Relaxed structures: WMoAl10

In WMoAl10, every Mo atom was replaced by Ti, Nb or Ta. Each began in the structure of WMoAl10, and the atoms and the lattice relaxed within its symmetry.

WMoAl10 (P312), relaxed in SG4 (VASP):
{"group": "P312", "cell": {"a": 4.874, "c": 8.833}, "sites": [["Al", "1a", 0, 0, 0], ["Al", "1c", "1/3", "2/3", 0], ["Al", "1d", "1/3", "2/3", 0.5], ["Al", "1f", "2/3", "1/3", 0.5], ["Al", "6l", 0.3335, 0.0051, 0.2504], ["Mo", "1b", 0, 0, 0.5], ["W", "1e", "2/3", "1/3", 0]]}

WMoAl10 (P312), relaxed in WC (Quantum ESPRESSO):
{"group": "P312", "cell": {"a": 4.88, "c": 8.829}, "sites": [["Al", "1a", 0, 0, 0], ["Al", "1c", "1/3", "2/3", 0], ["Al", "1d", "1/3", "2/3", 0.5], ["Al", "1f", "2/3", "1/3", 0.5], ["Al", "6l", 0.3336, 0.0053, 0.2504], ["Mo", "1b", 0, 0, 0.5], ["W", "1e", "2/3", "1/3", 0]]}

WMoAl10 (P312), relaxed in r2SCAN+rVV10 (VASP):
{"group": "P312", "cell": {"a": 4.857, "c": 8.818}, "sites": [["Al", "1a", 0, 0, 0], ["Al", "1c", "1/3", "2/3", 0], ["Al", "1d", "1/3", "2/3", 0.5], ["Al", "1f", "2/3", "1/3", 0.5], ["Al", "6l", 0.3338, 0.0042, 0.2501], ["Mo", "1b", 0, 0, 0.5], ["W", "1e", "2/3", "1/3", 0]]}

WMoAl10 (P312), relaxed in HISS (our DFT code):
{"group": "P312", "cell": {"a": 4.858, "c": 8.804}, "sites": [["Al", "1a", 0, 0, 0], ["Al", "1c", "1/3", "2/3", 0], ["Al", "1d", "1/3", "2/3", 0.5], ["Al", "1f", "2/3", "1/3", 0.5], ["Al", "6l", 0.3334, 0.0052, 0.2504], ["Mo", "1b", 0, 0, 0.5], ["W", "1e", "2/3", "1/3", 0]]}

WTiAl10 (P312), relaxed in r2SCAN (our DFT code):
{"group": "P312", "cell": {"a": 4.897, "c": 8.953}, "sites": [["Al", "1a", 0, 0, 0], ["Al", "1c", "1/3", "2/3", 0], ["Al", "1d", "1/3", "2/3", 0.5], ["Al", "1f", "2/3", "1/3", 0.5], ["Al", "6l", 0.3378, 0.0048, 0.2482], ["Ti", "1b", 0, 0, 0.5], ["W", "1e", "2/3", "1/3", 0]]}

WTiAl10 (P312), relaxed in SG4 (VASP):
{"group": "P312", "cell": {"a": 4.902, "c": 8.959}, "sites": [["Al", "1a", 0, 0, 0], ["Al", "1c", "1/3", "2/3", 0], ["Al", "1d", "1/3", "2/3", 0.5], ["Al", "1f", "2/3", "1/3", 0.5], ["Al", "6l", 0.3375, 0.0056, 0.2481], ["Ti", "1b", 0, 0, 0.5], ["W", "1e", "2/3", "1/3", 0]]}

WTiAl10 (P312), relaxed in WC (Quantum ESPRESSO):
{"group": "P312", "cell": {"a": 4.908, "c": 8.948}, "sites": [["Al", "1a", 0, 0, 0], ["Al", "1c", "1/3", "2/3", 0], ["Al", "1d", "1/3", "2/3", 0.5], ["Al", "1f", "2/3", "1/3", 0.5], ["Al", "6l", 0.3376, 0.0062, 0.2484], ["Ti", "1b", 0, 0, 0.5], ["W", "1e", "2/3", "1/3", 0]]}

WTiAl10 (P312), relaxed in r2SCAN+rVV10 (VASP):
{"group": "P312", "cell": {"a": 4.884, "c": 8.935}, "sites": [["Al", "1a", 0, 0, 0], ["Al", "1c", "1/3", "2/3", 0], ["Al", "1d", "1/3", "2/3", 0.5], ["Al", "1f", "2/3", "1/3", 0.5], ["Al", "6l", 0.3378, 0.0045, 0.2481], ["Ti", "1b", 0, 0, 0.5], ["W", "1e", "2/3", "1/3", 0]]}

WTiAl10 (P312), relaxed in HISS (our DFT code):
{"group": "P312", "cell": {"a": 4.892, "c": 8.925}, "sites": [["Al", "1a", 0, 0, 0], ["Al", "1c", "1/3", "2/3", 0], ["Al", "1d", "1/3", "2/3", 0.5], ["Al", "1f", "2/3", "1/3", 0.5], ["Al", "6l", 0.3384, 0.0054, 0.2486], ["Ti", "1b", 0, 0, 0.5], ["W", "1e", "2/3", "1/3", 0]]}

WTiAl10 (P312), relaxed in HSE06 (our DFT code):
{"group": "P312", "cell": {"a": 4.909, "c": 8.96}, "sites": [["Al", "1a", 0, 0, 0], ["Al", "1c", "1/3", "2/3", 0], ["Al", "1d", "1/3", "2/3", 0.5], ["Al", "1f", "2/3", "1/3", 0.5], ["Al", "6l", 0.3382, 0.0056, 0.2484], ["Ti", "1b", 0, 0, 0.5], ["W", "1e", "2/3", "1/3", 0]]}

WNbAl10 (P312), relaxed in SG4 (VASP):
{"group": "P312", "cell": {"a": 4.917, "c": 8.917}, "sites": [["Al", "1a", 0, 0, 0], ["Al", "1c", "1/3", "2/3", 0], ["Al", "1d", "1/3", "2/3", 0.5], ["Al", "1f", "2/3", "1/3", 0.5], ["Al", "6l", 0.3386, 0.0047, 0.2485], ["Nb", "1b", 0, 0, 0.5], ["W", "1e", "2/3", "1/3", 0]]}

WNbAl10 (P312), relaxed in WC (Quantum ESPRESSO):
{"group": "P312", "cell": {"a": 4.924, "c": 8.915}, "sites": [["Al", "1a", 0, 0, 0], ["Al", "1c", "1/3", "2/3", 0], ["Al", "1d", "1/3", "2/3", 0.5], ["Al", "1f", "2/3", "1/3", 0.5], ["Al", "6l", 0.3386, 0.0053, 0.2484], ["Nb", "1b", 0, 0, 0.5], ["W", "1e", "2/3", "1/3", 0]]}

WNbAl10 (P312), relaxed in r2SCAN+rVV10 (VASP):
{"group": "P312", "cell": {"a": 4.903, "c": 8.901}, "sites": [["Al", "1a", 0, 0, 0], ["Al", "1c", "1/3", "2/3", 0], ["Al", "1d", "1/3", "2/3", 0.5], ["Al", "1f", "2/3", "1/3", 0.5], ["Al", "6l", 0.3398, 0.0036, 0.2482], ["Nb", "1b", 0, 0, 0.5], ["W", "1e", "2/3", "1/3", 0]]}

WNbAl10 (P312), relaxed in HISS (our DFT code):
{"group": "P312", "cell": {"a": 4.907, "c": 8.891}, "sites": [["Al", "1a", 0, 0, 0], ["Al", "1c", "1/3", "2/3", 0], ["Al", "1d", "1/3", "2/3", 0.5], ["Al", "1f", "2/3", "1/3", 0.5], ["Al", "6l", 0.3396, 0.0045, 0.2486], ["Nb", "1b", 0, 0, 0.5], ["W", "1e", "2/3", "1/3", 0]]}

WTaAl10 (P312), relaxed in SG4 (VASP):
{"group": "P312", "cell": {"a": 4.916, "c": 8.912}, "sites": [["Al", "1a", 0, 0, 0], ["Al", "1c", "1/3", "2/3", 0], ["Al", "1d", "1/3", "2/3", 0.5], ["Al", "1f", "2/3", "1/3", 0.5], ["Al", "6l", 0.3382, 0.005, 0.2484], ["Ta", "1b", 0, 0, 0.5], ["W", "1e", "2/3", "1/3", 0]]}

WTaAl10 (P312), relaxed in WC (Quantum ESPRESSO):
{"group": "P312", "cell": {"a": 4.921, "c": 8.909}, "sites": [["Al", "1a", 0, 0, 0], ["Al", "1c", "1/3", "2/3", 0], ["Al", "1d", "1/3", "2/3", 0.5], ["Al", "1f", "2/3", "1/3", 0.5], ["Al", "6l", 0.3381, 0.0055, 0.2484], ["Ta", "1b", 0, 0, 0.5], ["W", "1e", "2/3", "1/3", 0]]}

WTaAl10 (P312), relaxed in r2SCAN+rVV10 (VASP):
{"group": "P312", "cell": {"a": 4.898, "c": 8.889}, "sites": [["Al", "1a", 0, 0, 0], ["Al", "1c", "1/3", "2/3", 0], ["Al", "1d", "1/3", "2/3", 0.5], ["Al", "1f", "2/3", "1/3", 0.5], ["Al", "6l", 0.3389, 0.004, 0.2484], ["Ta", "1b", 0, 0, 0.5], ["W", "1e", "2/3", "1/3", 0]]}

WTaAl10 (P312), relaxed in HISS (our DFT code):
{"group": "P312", "cell": {"a": 4.906, "c": 8.884}, "sites": [["Al", "1a", 0, 0, 0], ["Al", "1c", "1/3", "2/3", 0], ["Al", "1d", "1/3", "2/3", 0.5], ["Al", "1f", "2/3", "1/3", 0.5], ["Al", "6l", 0.3391, 0.0047, 0.2485], ["Ta", "1b", 0, 0, 0.5], ["W", "1e", "2/3", "1/3", 0]]}
